Relaxed structures: WMo2ReS8

The amount of Nb in a sheet of WMo2ReS8 was varied, by putting it in place of one Mo atom (site 2 of 2) in cells of 36 and 24 atoms. In each cell the atoms and the in-plane lattice relaxed.

A sheet of WMo2ReS8, relaxed in PBE (GPAW):
12
Lattice="11.0581 0 0 0 3.2363 0 0 0 16.1754" pbc="T T F"
S 3.676 0 6.529
S 9.233 0 6.546
S 6.457 1.618 6.545
S 0.896 1.618 6.573
Mo 5.524 0 8.086
Re 11.055 0 8.086
W 2.774 1.618 8.086
Mo 8.313 1.618 8.086
S 3.676 0 9.644
S 9.233 0 9.627
S 0.896 1.618 9.6
S 6.457 1.618 9.628

Nb substituting for Mo (site 2 of 2) in a sheet of WMo2ReS8, 16.7% Nb, relaxed in PBE (GPAW):
36
Lattice="10.9947 0 0 0 9.6204 0 0 0 16.1754" pbc="T T F"
S 3.624 0.01 6.522
S 6.373 1.603 6.511
S 3.624 3.197 6.522
S 9.196 3.24 6.517
S 6.432 4.803 6.532
S 0.941 4.873 6.474
S 3.684 6.414 6.526
S 9.206 6.414 6.53
S 0.941 7.954 6.474
S 6.432 8.024 6.532
S 9.196 9.587 6.517
S 0.774 1.603 6.624
Mo 5.476 -0.001 8.086
W 2.696 1.603 8.086
Nb 8.246 1.603 8.086
Mo 5.476 3.208 8.086
Re 0.04 3.401 8.086
W 2.729 4.822 8.086
Mo 8.279 4.824 8.086
Re 0.059 6.414 8.086
Mo 5.525 6.414 8.086
W 2.729 8.005 8.086
Mo 8.279 8.003 8.086
Re 0.04 9.426 8.086
S 0.774 1.603 9.549
S 6.432 4.803 9.641
S 3.684 6.414 9.647
S 9.206 6.414 9.643
S 6.432 8.024 9.641
S 3.624 0.01 9.651
S 6.373 1.603 9.662
S 3.624 3.197 9.651
S 9.196 3.24 9.656
S 0.941 4.873 9.699
S 0.941 7.954 9.699
S 9.196 9.587 9.656

Nb substituting for Mo (site 2 of 2) in a sheet of WMo2ReS8, 25% Nb, relaxed in PBE (GPAW):
24
Lattice="10.9965 0 0 0 6.3928 0 0 0 16.1754" pbc="T T F"
S 0.946 4.795 6.445
S 3.645 0.006 6.522
S 6.397 1.598 6.512
S 3.645 3.191 6.522
S 9.206 3.226 6.503
S 6.426 4.795 6.528
S 9.206 6.363 6.503
S 0.831 1.598 6.586
W 2.722 1.598 8.086
Nb 8.279 1.598 8.086
Mo 5.494 3.201 8.086
Re 0.029 3.329 8.086
W 2.713 4.795 8.086
Mo 8.269 4.795 8.086
Re 0.029 6.26 8.086
Mo 5.494 6.388 8.086
S 0.831 1.598 9.587
S 6.426 4.795 9.645
S 3.645 0.006 9.651
S 6.397 1.598 9.661
S 3.645 3.191 9.651
S 9.206 3.226 9.67
S 0.946 4.795 9.728
S 9.206 6.363 9.67
